Relaxed structures from a DFT study of Mo on Sb's site in Sb2Te3 (R-3m)

They can include metastable forms and reference structures, such as a clean host or a free molecule. Learned potentials proposed many of the starting structures, and made any amorphous part.

A periodic cell (MoSb19Te30, charge +3), relaxed in r2SCAN+rVV10 with forces of up to 0.20 eV/Å left:
50
Lattice="10.7161 -3.7122 0 -4.2864 2.4748 -10.3073 0 14.8487 0" pbc="T T T"
Te -2.175 6.2 -10.252
Te 2.139 6.163 -10.274
Te -0.013 9.866 -10.278
Te 4.282 9.901 -10.295
Te 0.162 2.381 -10.154
Te 6.423 6.193 -10.237
Te 2.182 13.808 -10.168
Te 4.108 2.391 -10.114
Mo 2.121 1.255 -8.498
Sb 0.065 12.306 -8.39
Sb -2.171 16.129 -8.385
Sb 6.402 1.248 -8.297
Sb -0.062 4.984 -8.314
Sb 4.292 4.952 -8.309
Sb 2.17 8.621 -8.325
Sb 6.465 8.674 -8.305
Sb 4.275 12.326 -8.329
Sb -2.142 8.671 -8.24
Te 4.038 0.103 -6.862
Te 2.072 3.446 -6.863
Te 0.187 14.945 -6.918
Te -2.175 3.718 -6.613
Te 6.402 3.717 -6.595
Te 0.023 7.392 -6.592
Te 4.318 7.42 -6.622
Te 2.133 11.137 -6.632
Te -2.104 11.205 -6.602
Te 6.429 11.208 -6.626
Te 6.399 -1.208 -3.777
Te 0.064 2.509 -3.651
Te 4.289 2.472 -3.681
Te 8.579 2.465 -3.66
Te 6.462 6.181 -3.682
Te 0.003 9.856 -3.659
Te 4.306 9.904 -3.692
Te 8.621 9.924 -3.747
Te 2.173 13.604 -3.7
Te 2.152 6.182 -3.615
Sb 8.564 -2.478 -2.109
Sb 6.435 8.626 -2.051
Sb 2.11 1.226 -1.964
Sb 6.423 1.243 -2.042
Sb 0.03 12.362 -1.971
Sb 4.298 12.376 -2.018
Sb 4.288 4.929 -1.941
Sb 0.002 5.009 -1.926
Sb 8.564 4.97 -1.922
Sb 2.141 8.693 -1.946
Te 10.687 -3.691 -0.017
Te 2.143 11.17 -0.008

A periodic cell (MoSb19Te30, charge +1, net moment 2 μB), relaxed in r2SCAN+rVV10:
50
Lattice="10.7161 -3.7122 0 -4.2864 2.4748 -10.3073 0 14.8487 0" pbc="T T T"
Te -2.161 6.201 -10.272
Te 2.142 6.164 -10.295
Te 6.427 6.19 -10.271
Te -0.002 9.881 -10.294
Te 0.117 2.397 -10.188
Te 4.15 2.411 -10.197
Te 2.158 13.76 -10.201
Mo 2.133 1.233 -8.529
Sb 4.291 12.352 -8.354
Sb -2.13 16.098 -8.356
Sb 6.369 1.229 -8.302
Sb -0.049 4.944 -8.291
Sb 4.272 4.929 -8.284
Sb 2.15 8.64 -8.32
Sb -2.135 8.669 -8.273
Sb 6.452 8.676 -8.299
Sb 0.034 12.363 -8.344
Te 2.096 3.484 -6.854
Te 0.164 14.935 -6.862
Te 4.075 0.086 -6.839
Te -2.177 3.713 -6.592
Te 6.405 3.717 -6.599
Te -0.002 7.415 -6.593
Te 4.276 7.44 -6.609
Te -2.135 11.194 -6.586
Te 2.135 11.156 -6.638
Te 6.406 11.179 -6.624
Te 6.435 -1.218 -3.761
Te 4.298 2.496 -3.661
Te 8.591 2.465 -3.662
Te 6.448 6.174 -3.674
Te 0.016 9.863 -3.667
Te 4.288 9.898 -3.704
Te 8.618 9.89 -3.745
Te 2.183 13.602 -3.699
Te 0.038 2.501 -3.642
Te 2.139 6.166 -3.621
Sb 6.444 8.644 -2.072
Sb 8.587 -2.47 -2.028
Sb 2.138 1.242 -1.996
Sb 6.434 1.249 -2.013
Sb 0.017 12.371 -1.993
Sb 4.309 12.386 -2.024
Sb 0.013 5.015 -1.928
Sb 4.279 4.957 -1.888
Sb 8.57 4.961 -1.932
Sb 2.141 8.676 -1.942
Te -0.007 0.019 -0.033
Te 8.573 7.422 -0.003
Te 2.138 11.156 -0.007

A periodic cell (MoSb19Te30, charge -1), relaxed in r2SCAN+rVV10 with forces of up to 0.25 eV/Å left:
50
Lattice="10.7161 -3.7122 0 -4.2864 2.4748 -10.3073 0 14.8487 0" pbc="T T T"
Te -2.158 6.23 -10.277
Te 2.154 6.179 -10.296
Te 6.425 6.219 -10.273
Te 0.174 2.392 -10.201
Te 4.126 2.397 -10.163
Te 2.135 13.788 -10.193
Mo 2.125 1.264 -8.477
Sb 6.415 1.231 -8.354
Sb -2.11 16.095 -8.379
Sb -0.052 4.956 -8.304
Sb -2.136 8.687 -8.301
Sb 2.168 8.658 -8.345
Sb 6.459 8.714 -8.331
Sb 0.005 12.353 -8.325
Sb 4.285 12.361 -8.335
Sb 4.295 4.957 -8.219
Te 4.048 0.15 -6.899
Te 2.088 3.415 -6.871
Te 0.203 14.977 -6.906
Te -2.173 3.726 -6.625
Te 6.413 3.725 -6.602
Te 0.008 7.406 -6.617
Te 4.275 7.455 -6.602
Te -2.129 11.226 -6.581
Te 2.133 11.173 -6.634
Te 6.428 11.223 -6.63
Te 6.474 -1.193 -3.733
Te 4.295 2.459 -3.687
Te 6.431 6.216 -3.658
Te 0.019 9.831 -3.693
Te 4.295 9.884 -3.696
Te 8.625 9.907 -3.74
Te 2.187 13.657 -3.707
Te 0.038 2.525 -3.616
Te 8.579 2.503 -3.643
Te 2.127 6.123 -3.618
Sb 6.438 8.723 -2.057
Sb 8.595 -2.439 -1.954
Sb 2.142 1.243 -2.001
Sb 6.408 1.289 -1.969
Sb 0.023 12.376 -2.038
Sb 4.335 12.381 -2.049
Sb -0.05 4.995 -1.9
Sb 4.276 4.99 -1.872
Sb 8.525 4.992 -1.926
Sb 2.092 8.64 -1.942
Te -0.003 0.004 -0.047
Te 4.296 7.408 -0.006
Te 8.587 7.444 -0.009
Te 2.15 11.161 -0.024

A periodic cell (MoSb19Te30, charge -1, net moment 2 μB), relaxed in r2SCAN+rVV10 with forces of up to 0.19 eV/Å left:
50
Lattice="10.7161 -3.7122 0 -4.2864 2.4748 -10.3073 0 14.8487 0" pbc="T T T"
Te -2.157 6.196 -10.269
Te 2.146 6.171 -10.286
Te 6.434 6.191 -10.274
Te 0.008 9.891 -10.294
Te 2.152 13.738 -10.255
Te 0.101 2.397 -10.236
Te 4.164 2.418 -10.209
Mo 2.121 1.229 -8.559
Sb -2.13 16.096 -8.359
Sb 6.388 1.23 -8.313
Sb -0.001 4.914 -8.312
Sb 4.295 4.939 -8.31
Sb 2.17 8.647 -8.324
Sb -2.106 8.655 -8.289
Sb 6.459 8.698 -8.338
Sb 0.022 12.371 -8.337
Sb 4.283 12.378 -8.348
Te 4.067 0.119 -6.817
Te 2.114 3.457 -6.823
Te 0.153 14.947 -6.843
Te -2.178 3.719 -6.61
Te 6.42 3.72 -6.625
Te 0.017 7.401 -6.612
Te 4.279 7.429 -6.625
Te -2.129 11.214 -6.608
Te 2.131 11.166 -6.631
Te 6.414 11.188 -6.631
Te 6.437 -1.223 -3.743
Te 6.443 6.164 -3.658
Te 0.017 9.86 -3.654
Te 4.294 9.86 -3.689
Te 8.614 9.913 -3.717
Te 2.168 13.622 -3.695
Te 0.038 2.488 -3.638
Te 4.303 2.506 -3.646
Te 8.591 2.469 -3.635
Te 2.144 6.155 -3.621
Sb 6.418 8.63 -2.055
Sb 8.56 -2.493 -1.987
Sb 2.113 1.262 -1.981
Sb 6.416 1.254 -1.989
Sb 0.008 12.382 -1.993
Sb 4.29 12.377 -2.035
Sb 4.259 4.948 -1.868
Sb 0.006 4.986 -1.933
Sb 8.564 4.967 -1.909
Sb 2.113 8.661 -1.926
Te -0.006 0.014 -0.032
Te 8.577 7.437 0.001
Te 2.149 11.161 -0.018

A periodic cell (MoSb19Te30, charge -3), relaxed in r2SCAN+rVV10:
50
Lattice="10.7161 -3.7122 0 -4.2864 2.4748 -10.3073 0 14.8487 0" pbc="T T T"
Te -2.145 6.215 -10.274
Te 6.425 6.208 -10.289
Te 0.141 2.382 -10.199
Te 4.141 2.399 -10.178
Te 2.164 13.813 -10.173
Mo 2.096 1.27 -8.457
Sb 2.194 8.67 -8.398
Sb 6.495 8.724 -8.382
Sb 0.009 12.367 -8.354
Sb 4.292 12.405 -8.352
Sb 6.395 1.22 -8.303
Sb 0.028 4.961 -8.258
Sb -2.12 8.67 -8.313
Sb -2.14 16.11 -8.289
Sb 4.271 4.988 -8.244
Te 3.97 0.194 -6.905
Te 2.121 3.417 -6.869
Te 0.232 14.982 -6.912
Te 2.154 11.167 -6.677
Te -2.184 3.732 -6.587
Te 6.418 3.718 -6.624
Te 0.018 7.425 -6.632
Te 4.287 7.456 -6.647
Te -2.122 11.213 -6.621
Te 6.412 11.21 -6.622
Te 6.48 -1.231 -3.745
Te 4.334 2.469 -3.68
Te 0.02 9.848 -3.697
Te 4.293 9.878 -3.688
Te 8.617 9.902 -3.742
Te 2.219 13.678 -3.676
Te 0.065 2.476 -3.596
Te 8.591 2.471 -3.625
Te 2.098 6.121 -3.618
Te 6.441 6.217 -3.642
Sb 6.379 8.702 -2.059
Sb -0.031 12.383 -2.063
Sb 6.416 1.225 -1.986
Sb 2.156 1.279 -1.956
Sb 2.078 8.648 -1.955
Sb 4.28 12.44 -1.993
Sb 8.584 -2.467 -1.931
Sb -0.054 4.973 -1.891
Sb 4.237 4.952 -1.877
Sb 8.517 4.977 -1.907
Te 0.006 0.009 -0.059
Te 6.427 3.692 -0.002
Te 4.296 7.41 -0.024
Te 8.611 7.461 -0.018
Te 2.165 11.172 -0.03

A periodic cell (MoSb19Te30, charge -3, net moment 2 μB), relaxed in r2SCAN+rVV10:
50
Lattice="10.7161 -3.7122 0 -4.2864 2.4748 -10.3073 0 14.8487 0" pbc="T T T"
Te -2.15 6.203 -10.263
Te 2.152 6.172 -10.296
Te 6.411 6.189 -10.283
Te 0.006 9.896 -10.303
Te 4.3 9.931 -10.305
Te 2.135 13.754 -10.253
Te 0.136 2.389 -10.22
Te 4.157 2.413 -10.204
Mo 2.137 1.216 -8.523
Sb 6.471 8.707 -8.362
Sb -2.105 16.096 -8.377
Sb 6.386 1.224 -8.343
Sb 0.007 4.932 -8.301
Sb 4.273 4.937 -8.26
Sb 2.18 8.648 -8.349
Sb -2.123 8.666 -8.32
Sb 0.02 12.347 -8.332
Sb 4.282 12.407 -8.334
Te 2.111 3.384 -6.854
Te 0.162 14.974 -6.886
Te 4.074 0.137 -6.811
Te 6.422 11.189 -6.66
Te -2.175 3.74 -6.64
Te 6.416 3.724 -6.636
Te 0.015 7.407 -6.639
Te 4.284 7.444 -6.647
Te -2.135 11.204 -6.623
Te 2.128 11.165 -6.638
Te 6.464 -1.233 -3.721
Te 6.422 6.207 -3.652
Te 0.023 9.828 -3.673
Te 4.299 9.875 -3.665
Te 8.625 9.884 -3.711
Te 2.14 13.656 -3.681
Te 0.031 2.49 -3.603
Te 4.304 2.466 -3.636
Te 8.583 2.497 -3.618
Te 2.146 6.119 -3.601
Sb 8.545 -2.462 -1.953
Sb 2.121 1.251 -1.961
Sb 6.403 1.252 -1.97
Sb 6.423 8.641 -2.031
Sb -0.013 12.38 -2.024
Sb 4.294 12.377 -2.013
Sb 8.559 4.949 -1.914
Sb 0.007 4.966 -1.917
Sb 4.275 4.966 -1.874
Sb 2.088 8.642 -1.932
Te 2.159 11.144 -0.02
Te -0.01 14.853 -0.035

A periodic cell (MoSb19Te30, charge -2, net moment 1 μB), relaxed in r2SCAN+rVV10:
50
Lattice="10.7161 -3.7122 0 -4.2864 2.4748 -10.3073 0 14.8487 0" pbc="T T T"
Te -2.151 6.214 -10.271
Te 2.148 6.184 -10.3
Te 6.415 6.202 -10.283
Te 0.008 9.903 -10.306
Te 0.129 2.411 -10.211
Te 4.156 2.43 -10.198
Te 2.14 13.759 -10.245
Mo 2.132 1.231 -8.529
Sb 2.175 8.656 -8.352
Sb -2.105 16.112 -8.38
Sb 6.383 1.233 -8.349
Sb -0.001 4.95 -8.289
Sb -2.13 8.673 -8.313
Sb 6.475 8.72 -8.349
Sb 0.019 12.359 -8.327
Sb 4.286 12.406 -8.329
Sb 4.279 4.962 -8.248
Te 2.117 3.406 -6.863
Te 0.166 14.984 -6.884
Te 4.078 0.148 -6.829
Te -2.171 3.745 -6.631
Te 6.418 3.734 -6.624
Te 0.012 7.427 -6.625
Te 4.285 7.464 -6.637
Te -2.135 11.21 -6.611
Te 2.132 11.175 -6.634
Te 6.425 11.197 -6.648
Te 6.467 -1.222 -3.738
Te 6.424 6.219 -3.655
Te 0.019 9.838 -3.68
Te 4.298 9.9 -3.672
Te 8.631 9.909 -3.72
Te 2.145 13.651 -3.695
Te 0.032 2.505 -3.612
Te 4.302 2.474 -3.649
Te 8.573 2.503 -3.63
Te 2.139 6.137 -3.608
Sb 8.56 -2.441 -1.961
Sb 2.135 1.25 -1.982
Sb 6.408 1.271 -1.986
Sb 6.432 8.675 -2.045
Sb -0.004 12.387 -2.022
Sb 4.303 12.385 -2.02
Sb -0.001 4.978 -1.914
Sb 4.275 4.988 -1.871
Sb 8.549 4.968 -1.919
Sb 2.084 8.649 -1.931
Te -0.006 0.016 -0.038
Te 8.587 7.46 0
Te 2.16 11.156 -0.021

A periodic cell (MoSb19Te30, net moment 3 μB), relaxed in r2SCAN+rVV10 with forces of up to 0.16 eV/Å left:
50
Lattice="10.7161 -3.7122 0 -4.2864 2.4748 -10.3073 0 14.8487 0" pbc="T T T"
Te -2.162 6.203 -10.272
Te 2.141 6.17 -10.291
Te 6.431 6.191 -10.276
Te 0.002 9.885 -10.296
Te 0.101 2.406 -10.218
Te 4.164 2.41 -10.204
Te 2.156 13.733 -10.24
Mo 2.126 1.224 -8.547
Sb 4.287 12.368 -8.356
Sb -2.129 16.096 -8.358
Sb 6.387 1.231 -8.306
Sb -0.018 4.933 -8.306
Sb 4.279 4.932 -8.309
Sb 2.158 8.647 -8.325
Sb -2.123 8.66 -8.279
Sb 6.449 8.688 -8.307
Sb 0.032 12.371 -8.344
Te 4.087 0.097 -6.818
Te 2.111 3.48 -6.823
Te 0.146 14.933 -6.838
Te -2.169 3.713 -6.601
Te 6.405 3.719 -6.608
Te 0.01 7.415 -6.596
Te 4.27 7.428 -6.618
Te -2.132 11.204 -6.593
Te 2.135 11.16 -6.634
Te 6.419 11.182 -6.621
Te 6.43 -1.216 -3.753
Te 4.299 2.494 -3.657
Te 8.589 2.465 -3.656
Te 6.44 6.165 -3.667
Te 0.015 9.868 -3.665
Te 4.293 9.88 -3.69
Te 8.617 9.903 -3.725
Te 2.165 13.621 -3.7
Te 0.041 2.496 -3.644
Te 2.148 6.16 -3.637
Sb 8.583 -2.474 -2.015
Sb 2.124 1.248 -1.98
Sb 6.425 1.25 -1.996
Sb 6.438 8.639 -2.05
Sb 0.008 12.372 -1.98
Sb 4.288 12.381 -2.035
Sb 4.268 4.947 -1.886
Sb 0.018 5.009 -1.936
Sb 8.564 4.962 -1.926
Sb 2.124 8.671 -1.934
Te -0.006 0.016 -0.032
Te 8.572 7.424 -0.004
Te 2.145 11.158 -0.011

A periodic cell (MoSb19Te30, charge +2, net moment 1 μB), relaxed in r2SCAN+rVV10 with forces of up to 0.18 eV/Å left:
50
Lattice="10.7161 -3.7122 0 -4.2864 2.4748 -10.3073 0 14.8487 0" pbc="T T T"
Te -2.176 6.209 -10.259
Te 2.136 6.166 -10.269
Te 6.434 6.189 -10.257
Te -0.005 9.874 -10.294
Te 4.283 9.89 -10.305
Te 0.133 2.395 -10.184
Te 4.142 2.406 -10.165
Te 2.159 13.758 -10.213
Mo 2.13 1.239 -8.521
Sb 4.281 12.339 -8.358
Sb 0.042 12.358 -8.357
Sb -2.158 16.111 -8.387
Sb 6.396 1.255 -8.317
Sb 4.269 4.939 -8.277
Sb -0.049 4.964 -8.294
Sb 2.159 8.636 -8.315
Sb -2.138 8.687 -8.251
Sb 6.45 8.668 -8.3
Te 0.156 14.952 -6.86
Te 4.064 0.092 -6.846
Te 2.079 3.473 -6.817
Te -2.183 3.708 -6.622
Te 6.397 3.711 -6.599
Te 0.014 7.41 -6.582
Te 4.29 7.451 -6.592
Te -2.131 11.216 -6.581
Te 2.141 11.157 -6.635
Te 6.432 11.198 -6.63
Te 6.424 -1.202 -3.76
Te 8.63 9.901 -3.752
Te 0.055 2.507 -3.656
Te 4.288 2.482 -3.66
Te 8.58 2.463 -3.661
Te 6.444 6.164 -3.669
Te 0.004 9.855 -3.669
Te 4.313 9.883 -3.705
Te 2.164 13.617 -3.706
Te 2.16 6.151 -3.632
Sb 8.578 -2.474 -2.063
Sb 6.453 8.632 -2.066
Sb 2.115 1.237 -1.985
Sb 6.427 1.247 -2.029
Sb 0.025 12.361 -1.987
Sb 4.302 12.36 -2.034
Sb 0.026 5.011 -1.935
Sb 4.292 4.956 -1.887
Sb 8.57 4.959 -1.93
Sb 2.14 8.663 -1.949
Te 10.695 -3.697 -0.027
Te 2.151 11.157 -0.017

A periodic cell (MoSb37Te57, charge +1, net moment 2 μB), relaxed in r2SCAN+rVV10:
95
Lattice="-4.2864 9.8991 -10.3073 -15.0026 3.7122 0 -4.2864 12.3739 10.3073" pbc="T T T"
Te -4.285 9.896 -10.303
Sb -17.159 12.358 -8.331
Sb -12.87 12.359 -8.335
Sb -8.576 12.355 -8.34
Te -4.289 7.413 -6.652
Te -14.998 11.131 -6.652
Te -10.705 11.126 -6.657
Te -6.422 11.126 -6.654
Te -17.147 14.839 -6.653
Te -12.851 14.838 -6.663
Te -8.566 14.832 -6.645
Te -12.856 17.323 -3.691
Te -10.713 6.182 -3.646
Te -6.42 6.193 -3.63
Te -17.134 9.899 -3.643
Te -12.84 9.896 -3.631
Te -8.547 9.886 -3.633
Te -4.299 9.912 -3.636
Te -15.007 13.597 -3.637
Te -10.704 13.604 -3.628
Te -6.408 13.611 -3.636
Te -17.18 17.304 -3.631
Te -8.551 17.315 -3.647
Sb -12.85 4.949 -1.971
Sb -8.565 4.947 -1.952
Sb -4.269 4.932 -1.97
Sb -14.98 8.651 -1.959
Sb -17.137 12.359 -1.971
Sb -8.595 12.395 -1.995
Sb -19.299 16.096 -1.951
Sb -14.987 16.095 -1.974
Sb -12.853 19.818 -1.967
Sb -8.555 19.807 -1.967
Sb -10.695 8.648 -1.949
Sb -6.413 8.655 -1.945
Sb -12.86 12.355 -1.928
Sb -10.691 16.11 -1.94
Sb -6.408 16.112 -1.938
Sb -17.15 19.813 -1.932
Te -10.714 3.706 0.008
Te -6.424 3.708 0.001
Te -2.138 3.707 0
Te -12.852 7.418 0.003
Te -8.568 7.411 0.018
Te -15.006 11.132 0.001
Te -10.705 11.137 0.011
Te -12.851 14.845 0.01
Te -8.584 14.84 0.006
Te -19.294 18.559 0.016
Te -15.006 18.564 0.005
Te -10.724 18.556 0.009
Te -21.439 22.271 0.013
Te -17.153 22.269 0.006
Te -12.867 22.261 0.01
Te -4.286 7.58 0.121
Te -6.284 11.031 0.146
Te -17.281 14.772 0.113
Mo -4.296 9.896 1.758
Sb -15.017 6.17 1.97
Sb -10.729 6.158 1.963
Sb -6.427 6.166 1.975
Sb -17.179 9.884 1.951
Sb -12.886 9.882 1.963
Sb -8.589 9.883 1.976
Sb -15.008 13.616 1.963
Sb -10.728 13.614 1.98
Sb -6.441 13.592 1.99
Sb -17.162 17.326 1.993
Sb -12.881 17.323 1.975
Sb -8.589 17.311 1.975
Sb -19.305 21.023 1.981
Sb -15.013 21.017 1.981
Sb -10.728 21.021 1.971
Te -17.343 12.492 3.409
Te -19.293 15.854 3.435
Te -6.245 8.759 3.469
Te -15.019 8.674 3.64
Te -10.716 8.658 3.644
Te -12.893 12.37 3.651
Te -8.586 12.367 3.66
Te -15.017 16.075 3.659
Te -10.727 16.093 3.663
Te -6.429 16.071 3.665
Te -17.158 19.794 3.675
Te -12.858 19.794 3.66
Te -15.008 11.142 6.68
Te -10.736 11.136 6.662
Te -6.426 11.152 6.67
Te -17.158 14.848 6.654
Te -12.869 14.849 6.668
Te -8.579 14.885 6.69
Te -19.296 18.549 6.665
Sb -15.002 13.621 8.343
Sb -10.724 13.613 8.364
Sb -6.407 13.613 8.366

A periodic cell (MoSb37Te57, net moment 3 μB), relaxed in r2SCAN+rVV10:
95
Lattice="-4.2864 9.8991 -10.3073 -15.0026 3.7122 0 -4.2864 12.3739 10.3073" pbc="T T T"
Sb -17.154 12.369 -8.333
Sb -12.866 12.367 -8.345
Sb -8.579 12.37 -8.344
Te -4.286 7.422 -6.655
Te -14.993 11.138 -6.66
Te -10.709 11.136 -6.661
Te -6.43 11.139 -6.658
Te -12.852 14.846 -6.668
Te -8.57 14.845 -6.653
Te -17.145 14.853 -6.658
Te -4.294 9.907 -3.651
Te -12.853 17.319 -3.69
Te -10.715 6.19 -3.646
Te -6.422 6.2 -3.636
Te -17.144 9.909 -3.648
Te -12.85 9.907 -3.636
Te -8.559 9.903 -3.638
Te -15.008 13.607 -3.63
Te -10.694 13.605 -3.625
Te -6.425 13.62 -3.64
Te -17.159 17.314 -3.626
Te -8.563 17.326 -3.632
Sb -4.272 4.946 -1.976
Sb -12.851 4.959 -1.969
Sb -8.562 4.96 -1.954
Sb -14.984 8.67 -1.958
Sb -10.698 8.668 -1.953
Sb -6.412 8.678 -1.95
Sb -17.138 12.374 -1.971
Sb -8.584 12.398 -1.985
Sb -19.295 16.094 -1.959
Sb -14.987 16.096 -1.967
Sb -12.853 19.816 -1.969
Sb -8.56 19.809 -1.962
Sb -12.854 12.369 -1.926
Sb -10.697 16.107 -1.934
Sb -6.417 16.102 -1.941
Sb -17.146 19.811 -1.945
Te -15.001 3.718 0.006
Te -10.714 3.715 0.003
Te -6.428 3.715 -0.006
Te -2.14 3.714 -0.006
Te -12.856 7.428 -0.001
Te -8.57 7.426 0.006
Te -15.006 11.14 -0.003
Te -10.711 11.141 0.005
Te -12.849 14.845 0.012
Te -8.581 14.845 0.007
Te -19.288 18.559 0.009
Te -15.003 18.571 0.005
Te -10.72 18.561 0.01
Te -21.433 22.276 0.012
Te -17.148 22.272 0.004
Te -12.864 22.268 0.003
Te -4.292 7.575 0.105
Te -6.303 11.052 0.115
Te -17.262 14.782 0.1
Mo -4.292 9.892 1.766
Sb -15.016 6.185 1.967
Sb -10.726 6.182 1.96
Sb -6.431 6.184 1.972
Sb -17.172 9.903 1.955
Sb -12.877 9.899 1.969
Sb -8.572 9.891 1.971
Sb -15.023 13.601 1.986
Sb -10.731 13.605 1.984
Sb -6.437 13.579 1.976
Sb -17.161 17.317 1.982
Sb -12.883 17.313 1.968
Sb -8.585 17.309 1.974
Sb -19.303 21.021 1.973
Sb -15.013 21.022 1.973
Sb -10.728 21.028 1.972
Te -17.332 12.476 3.442
Te -19.286 15.865 3.442
Te -6.257 8.751 3.483
Te -15.017 8.681 3.643
Te -10.716 8.665 3.635
Te -12.87 12.367 3.668
Te -8.575 12.368 3.664
Te -15.011 16.077 3.661
Te -10.725 16.091 3.659
Te -6.421 16.073 3.654
Te -17.154 19.794 3.666
Te -12.858 19.794 3.655
Te -15.01 11.142 6.677
Te -10.719 11.143 6.66
Te -6.426 11.156 6.67
Te -17.156 14.851 6.655
Te -12.865 14.852 6.665
Te -8.575 14.888 6.685
Te -19.29 18.56 6.663
Sb -15.003 13.625 8.343
Sb -10.724 13.617 8.359
Sb -6.405 13.625 8.364

A periodic cell (MoSb37Te57, net moment 3 μB), relaxed in r2SCAN+rVV10:
95
Lattice="-4.2864 9.8991 -10.3073 -15.0026 3.7122 0 -4.2864 12.3739 10.3073" pbc="T T T"
Te -19.288 13.614 -10.302
Sb -17.138 12.376 -8.318
Sb -12.857 12.382 -8.329
Sb -8.576 12.379 -8.329
Te -4.285 7.424 -6.626
Te -14.997 11.143 -6.621
Te -10.714 11.137 -6.627
Te -6.432 11.146 -6.626
Te -17.146 14.856 -6.623
Te -12.848 14.863 -6.627
Te -8.567 14.86 -6.625
Te -10.713 6.187 -3.67
Te -6.429 6.198 -3.665
Te -17.143 9.908 -3.669
Te -12.853 9.901 -3.667
Te -8.562 9.894 -3.665
Te -4.285 9.901 -3.67
Te -14.998 13.603 -3.663
Te -10.696 13.605 -3.657
Te -6.421 13.611 -3.665
Te -17.152 17.319 -3.665
Te -12.861 17.317 -3.665
Te -8.581 17.322 -3.671
Sb -12.859 4.949 -1.979
Sb -4.285 4.923 -2.006
Sb -8.574 4.951 -1.957
Sb -14.996 8.655 -1.971
Sb -10.716 8.661 -1.96
Sb -6.424 8.665 -1.962
Sb -17.141 12.377 -1.969
Sb -8.594 12.389 -2.004
Sb -19.289 16.086 -1.964
Sb -14.968 16.104 -2.012
Sb -6.433 16.1 -1.961
Sb -17.156 19.807 -1.967
Sb -12.867 19.818 -1.961
Sb -8.577 19.798 -1.982
Sb -12.86 12.358 -1.932
Sb -10.697 16.092 -1.923
Te -10.714 3.716 0.008
Te -6.427 3.715 -0.003
Te -2.146 3.708 -0.008
Te -12.857 7.428 0.003
Te -8.571 7.427 0.007
Te -14.998 11.135 -0.003
Te -10.711 11.142 0.001
Te -12.856 14.847 0.006
Te -8.575 14.843 0.005
Te -19.29 18.566 0
Te -15.006 18.563 -0.006
Te -10.718 18.562 0.01
Te -21.434 22.277 0.007
Te -17.151 22.279 0.001
Te -12.864 22.275 0.011
Te -4.287 7.573 0.11
Te -6.303 11.063 0.116
Te -17.277 14.772 0.111
Mo -4.29 9.896 1.782
Sb -15.006 6.194 1.976
Sb -10.712 6.194 1.985
Sb -6.419 6.205 1.977
Sb -17.158 9.91 1.976
Sb -12.855 9.905 1.985
Sb -8.556 9.897 1.987
Sb -15.024 13.61 1.987
Sb -10.721 13.609 1.985
Sb -6.42 13.593 1.984
Sb -17.161 17.307 1.975
Sb -12.869 17.323 1.975
Sb -8.574 17.317 1.976
Sb -19.297 21.028 1.989
Sb -15.013 21.029 1.978
Sb -10.717 21.042 1.987
Te -6.253 8.764 3.478
Te -17.329 12.469 3.472
Te -19.295 15.875 3.477
Te -15.007 8.68 3.678
Te -10.703 8.666 3.686
Te -12.874 12.374 3.689
Te -8.567 12.372 3.688
Te -15.016 16.085 3.682
Te -10.724 16.092 3.679
Te -6.422 16.078 3.685
Te -17.159 19.784 3.684
Te -12.865 19.801 3.678
Te -15.018 11.144 6.634
Te -10.716 11.144 6.637
Te -6.431 11.134 6.633
Te -17.158 14.848 6.623
Te -12.862 14.853 6.636
Te -8.572 14.867 6.645
Te -19.289 18.546 6.633
Sb -15.013 13.618 8.327
Sb -10.737 13.616 8.36
Sb -6.412 13.606 8.357

A periodic cell (MoSb19Te30, charge +1, net moment 2 μB), relaxed in HSE06:
50
Lattice="10.7161 -3.7122 0 -4.2864 2.4748 -10.3073 0 14.8487 0" pbc="T T T"
Te -2.157 6.207 -10.284
Te 2.141 6.168 -10.298
Te 6.429 6.196 -10.285
Te -0.004 9.876 -10.299
Te 0.116 2.397 -10.194
Te 4.15 2.405 -10.197
Te 2.159 13.755 -10.204
Mo 2.127 1.225 -8.568
Sb 0.039 12.37 -8.352
Sb 4.287 12.353 -8.358
Sb -2.118 16.098 -8.364
Sb 6.371 1.226 -8.313
Sb -0.043 4.932 -8.302
Sb 4.27 4.922 -8.298
Sb 2.153 8.64 -8.33
Sb -2.137 8.662 -8.293
Sb 6.447 8.679 -8.308
Te 4.073 0.089 -6.87
Te 2.099 3.476 -6.878
Te 0.172 14.935 -6.878
Te 2.132 11.158 -6.664
Te -2.173 3.705 -6.621
Te 6.403 3.715 -6.631
Te -0.004 7.418 -6.628
Te 4.274 7.438 -6.641
Te -2.132 11.193 -6.625
Te 6.417 11.173 -6.647
Te 6.441 -1.226 -3.716
Te 4.291 9.9 -3.666
Te 8.606 9.889 -3.697
Te 2.186 13.605 -3.665
Te 0.036 2.492 -3.604
Te 4.303 2.496 -3.636
Te 8.587 2.461 -3.631
Te 2.136 6.181 -3.587
Te 6.441 6.181 -3.634
Te 0.012 9.87 -3.637
Sb 6.444 8.636 -2.064
Sb 8.59 -2.474 -2.01
Sb 2.134 1.252 -1.991
Sb 6.43 1.255 -2.006
Sb 0.017 12.372 -1.979
Sb 4.309 12.388 -2.014
Sb 0.023 5.025 -1.926
Sb 4.273 4.954 -1.874
Sb 8.572 4.965 -1.923
Sb 2.136 8.687 -1.93
Te -0.01 0.018 -0.029
Te 8.571 7.421 -0.006
Te 2.136 11.157 -0.006
